Relaxed structures: TiGe2TaO6

In TiGe2TaO6, every Ti atom was replaced by Al, La or Lu. Each began in the structure of TiGe2TaO6, and the atoms and the lattice relaxed within its symmetry.

TiGe2TaO6 (P4/mmm), unstable to distortion according to a learned potential, relaxed in PBEsol (GPAW):
{"group": "P4/mmm", "cell": {"a": 3.945, "c": 7.805}, "sites": [["Ge", "2g", 0, 0, 0.3076], ["O", "2e", 0, 0.5, 0.5], ["O", "2f", 0, 0.5, 0], ["O", "2h", 0.5, 0.5, 0.2555], ["Ta", "1c", 0.5, 0.5, 0], ["Ti", "1d", 0.5, 0.5, 0.5]]}

LaGe2TaO6 (P4/mmm), unstable to distortion according to a learned potential, relaxed in PBEsol (GPAW):
{"group": "P4/mmm", "cell": {"a": 4.237, "c": 8.528}, "sites": [["Ge", "2g", 0, 0, 0.2655], ["La", "1d", 0.5, 0.5, 0.5], ["O", "2e", 0, 0.5, 0.5], ["O", "2f", 0, 0.5, 0], ["O", "2h", 0.5, 0.5, 0.224], ["Ta", "1c", 0.5, 0.5, 0]]}

LuGe2TaO6 (P4/mmm), held on the lattice of TiGe2TaO6, relaxed in PBEsol (GPAW):
{"group": "P4/mmm", "cell": {"a": 3.945, "c": 7.805}, "sites": [["Ge", "2g", 0, 0, 0.2897], ["Lu", "1d", 0.5, 0.5, 0.5], ["O", "2e", 0, 0.5, 0.5], ["O", "2f", 0, 0.5, 0], ["O", "2h", 0.5, 0.5, 0.2409], ["Ta", "1c", 0.5, 0.5, 0]]}
